Relaxed structures: FeN

Biaxial strain was applied to FeN in the (001) plane. Positive strain is tensile. The atoms and the rest of the lattice relaxed, so that the only stress is the imposed one.

FeN (F-43m), -2.4% biaxial strain in the (001) plane, relaxed in PBEsol (VASP):
{"group": "I-4m2", "cell": {"a": 2.89, "c": 4.344}, "sites": [["Fe", "2a", 0, 0, 0], ["N", "2c", 0, 0.5, 0.25]]}

FeN (F-43m), -1.2% biaxial strain in the (001) plane, relaxed in PBEsol (VASP):
{"group": "I-4m2", "cell": {"a": 2.925, "c": 4.264}, "sites": [["Fe", "2a", 0, 0, 0], ["N", "2c", 0, 0.5, 0.25]]}

FeN (F-43m), +1.2% biaxial strain in the (001) plane, relaxed in PBEsol (VASP):
{"group": "I-4m2", "cell": {"a": 2.996, "c": 4.115}, "sites": [["Fe", "2a", 0, 0, 0], ["N", "2d", 0, 0.5, 0.75]]}

FeN (F-43m), +2.4% biaxial strain in the (001) plane, relaxed in PBEsol (VASP):
{"group": "I-4m2", "cell": {"a": 3.032, "c": 4.046}, "sites": [["Fe", "2a", 0, 0, 0], ["N", "2d", 0, 0.5, 0.75]]}

FeN (F-43m), +2.4% biaxial strain in the (001) plane, other dimensions held, relaxed in PBEsol (VASP):
{"group": "I-4m2", "cell": {"a": 3.032, "c": 4.187}, "sites": [["Fe", "2a", 0, 0, 0], ["N", "2d", 0, 0.5, 0.75]]}
